Relaxed structures: Mg2Fe3P

The amount of In in Mg2Fe3P was varied, by putting it in place of one Mg atom in cells of 48, 24 and 12 atoms. In each cell the atoms and the lattice relaxed.

Mg2Fe3P (R-3m), spin-polarized, not the ground state, relaxed in LDA (VASP):
{"group": "R-3m", "cell": {"a": 4.832, "c": 10.945}, "sites": [["Fe", "9d", 0, 0.5, 0.5], ["Mg", "6c", 0, 0, 0.3765], ["P", "3a", 0, 0, 0]]}

In substituting for Mg in Mg2Fe3P (R-3m), 6.25% In, spin-polarized, not the ground state, relaxed in PBEsol (our DFT code):
{"group": "R3m", "cell": {"a": 9.804, "c": 22.128}, "sites": [["Fe", "9b", 0.0827, 0.1654, 0.9175], ["Fe", "9b", 0.0834, 0.1668, 0.4163], ["Fe", "9b", 0.1666, 0.0833, 0.5831], ["Fe", "9b", 0.1688, 0.0844, 0.0847], ["Fe", "18c", 0.0834, 0.4161, 0.9161], ["Fe", "18c", 0.0836, 0.4162, 0.4163], ["In", "3a", 0, 0, 0.1891], ["Mg", "3a", 0, 0, 0.3133], ["Mg", "3a", 0, 0, 0.6878], ["Mg", "3a", 0, 0, 0.8118], ["Mg", "9b", 0.0004, 0.5002, 0.1882], ["Mg", "9b", 0.0005, 0.5003, 0.688], ["Mg", "9b", 0.1669, 0.3338, 0.6453], ["Mg", "9b", 0.1679, 0.3357, 0.1449], ["P", "3a", 0, 0, 0.0019], ["P", "3a", 0, 0, 0.4998], ["P", "9b", 0.0008, 0.5004, 0.9994], ["P", "9b", 0.0136, 0.5068, 0.4997]]}

In substituting for Mg in Mg2Fe3P (R-3m), 12.5% In, spin-polarized, not the ground state, relaxed in PBEsol (our DFT code):
{"group": "R3m", "cell": {"a": 9.825, "c": 11.051}, "sites": [["Fe", "9b", 0.0828, 0.1656, 0.1658], ["Fe", "9b", 0.1688, 0.0844, 0.831], ["Fe", "18c", 0.0838, 0.4158, 0.1685], ["In", "3a", 0, 0, 0.6223], ["Mg", "3a", 0, 0, 0.3735], ["Mg", "9b", 0.0009, 0.5004, 0.6238], ["Mg", "9b", 0.1681, 0.3362, 0.71], ["P", "3a", 0, 0, 0.9966], ["P", "9b", 0.0139, 0.507, 0.0017]]}

In substituting for Mg in Mg2Fe3P (R-3m), 25% In, spin-polarized, not the ground state, relaxed in PBEsol (our DFT code):
12
Lattice="2.466 4.2713 0 2.466 -4.2713 0 -2.466 1.4238 -7.3618" pbc="T T T"
P 0 -2.848 -7.361
Mg 0 0 -6.901
Fe 1.234 -2.135 -5.513
Fe 2.466 -0.001 -5.513
Fe 1.232 2.136 -5.513
Mg 0 0 -4.175
P 0 2.848 -3.708
In 2.466 1.424 -3.172
Fe 1.235 -0.713 -1.855
Fe 0 1.426 -1.855
Fe 1.231 3.558 -1.855
Mg 2.466 1.424 -0.431

In substituting for Mg in Mg2Fe3P (R-3m), 25% In, spin-polarized, not the ground state, relaxed in LDA (VASP):
12
Lattice="2.4424 4.2304 0 2.4424 -4.2304 0 -2.4424 1.4101 -7.2694" pbc="T T T"
Mg 0 0 -6.814
Fe 1.221 -2.116 -5.446
Fe 2.442 0.001 -5.446
Fe 1.222 2.115 -5.446
Mg 0 0 -4.125
P 0 2.82 -3.662
In 2.442 1.41 -3.127
Fe 1.223 -0.706 -1.831
Fe 0 1.412 -1.831
Fe 1.219 3.524 -1.831
Mg 2.442 1.41 -0.423
P 0 0 0
